Crystal record: WNi2Si3 (Pmc21)

The starting structure is that of MoPt2Si3 (Pmc21), with Pt replaced by Ni, and Mo replaced by W.

VASP relaxed the atoms and the lattice in PBE, with PBE PAW potentials (Si, Ni_pv, W_sv), a 520 eV cutoff, Gaussian smearing of 0.1 eV and 8×3×5 k-points along the computed cell's own vectors. The spins are collinear and spin–orbit coupling is left out, so no moment has an orbital part. An atom's moment is the part within a sphere round it, so the atoms' moments needn't add up to the cell's.

Computing times, on virtual CPUs of a shared server
Method | k-points | Work | Runs | Total CPU time
PBE (VASP) | 8×3×5 | 1 cell of 12 atoms, relaxed | 6 | 3.4 h
A total includes any relaxation, mostly from another method's geometry, and further runs for band edges, spin states, other properties or references, whose cells and meshes can differ.

The PBE formation energy is against the pure elements, each relaxed by the same method, and has no fitted corrections. In a test on known compounds, such values lay typically 0.05 eV per atom from measured enthalpies, and over 0.18 in one case of ten. It doesn't show whether the crystal is stable against other compounds.

Net spin moment of the 12-atom cell: PBE gives 0.00 μB
Formation energy: PBE gives −0.398 eV/atom
Volume: PBE gives 13.06 Å³ per atom

In PBE the state given has no atom with a moment of 0.1 μB or more, and no gap or one of under 0.1 eV. Its spins started with sizes of 1.5 μB on Ni. The crystal was first relaxed from a start with parallel spins, and two other patterns of signs were then tried at that geometry. Both ended with much the same moments as the first. An order that wasn't tried may lie lower. The relaxation kept the symmetry of the atoms and their starting spins. Any distortions of under 0.02 Å were then averaged out.

The crystal is orthorhombic, Pmc21 (No. 26), with a = 3.447 Å, b = 8.701 Å, c = 5.223 Å. These and the sites are of the conventional cell, and the computed one has 12 atoms.

Element | Site | Position | Spin moment in PBE (μB)
Si | 2b | 1/2, 0.4125, 0.1519 | 0.00
Si | 2b | 1/2, 0.2137, 0.6927 | 0.00
Si | 2a | 0, 0.1099, 0.3391 | 0.00
Ni | 2a | 0, 0.7265, 0.4951 | 0.00
Ni | 2b | 1/2, 0.0388, 0.0224 | 0.00
W | 2a | 0, 0.6038, 0.0001 | 0.00